Zn2Cd3SSe2Te2 (Cm)

Zn2Cd3SSe2Te2 was modelled from Zn5SSe2Te2 (Cm; itself made from ZnSe by substitution) by replacing 60% of the Zn by Cd in an ordered pattern.

PBE: plane-wave DFT (VASP), gave the structure
HSE06@PBE: hybrid DFT (GPAW), at the PBE geometry
PET-OMat-S: machine-learned potential, relaxed for itself

Computing times, on virtual CPUs of a shared server
Method | k-points | One run
PBE (VASP) | 7×7×7 | not given
GLLB-SC (GPAW) | 7×7×7 | 10 min on 4 CPUs
HSE06@PBE (GPAW) | 4×4×4 | 28 min on 8 CPUs
PET-OMat-S | n/a | under 1 s on 1 CPU
One run is the wall time to compute the 10-atom cell from scratch, at fixed geometry with those k-points, plus any analysis of its bands, orbitals and charges, which differs between methods.

Spin-orbit coupling is left out of the properties listed below, though the crystal holds Te. The formation energy's elemental references include the S8 molecule.

Method | Band gap (eV) | Formation energy (eV/atom) | Volume per atom (Å³) | Bulk modulus (GPa)
PBE | 0.38 | −0.554 | 28.61 | n/a
HSE06@PBE | 1.07 | n/a | n/a | n/a
PET-OMat-S | n/a | −0.562 | 28.68 | 45

In PBE the gap is nearly direct; the valence edge is mainly Te p.

At 0 K, PET-OMat-S finds no imaginary vibration in a supercell of 80 atoms. Its PBE energy of mixing from Zn5SSe2Te2 and Cd5SSe2Te2 in the Cm structure is +13 meV/atom.

data_Zn2Cd3SSe2Te2
_symmetry_space_group_name_H-M 'Cm'
_symmetry_Int_Tables_number 8
_cell_length_a 14.211
_cell_length_b 4.32
_cell_length_c 10.661
_cell_angle_alpha 90
_cell_angle_beta 119.03
_cell_angle_gamma 90
loop_
_atom_site_label
_atom_site_fract_x
_atom_site_fract_y
_atom_site_fract_z
S1 0.9787 0 0.2181
Zn1 0.0081 0 0.0149
Cd1 0.2165 0 0.8248
Cd2 0.3984 0 0.6185
Cd3 0.5738 0 0.36
Zn2 0.8009 0 0.1861
Se1 0.2023 0 0.0667
Se2 0.4231 0 0.8839
Te1 0.6054 0 0.6453
Te2 0.7929 0 0.4316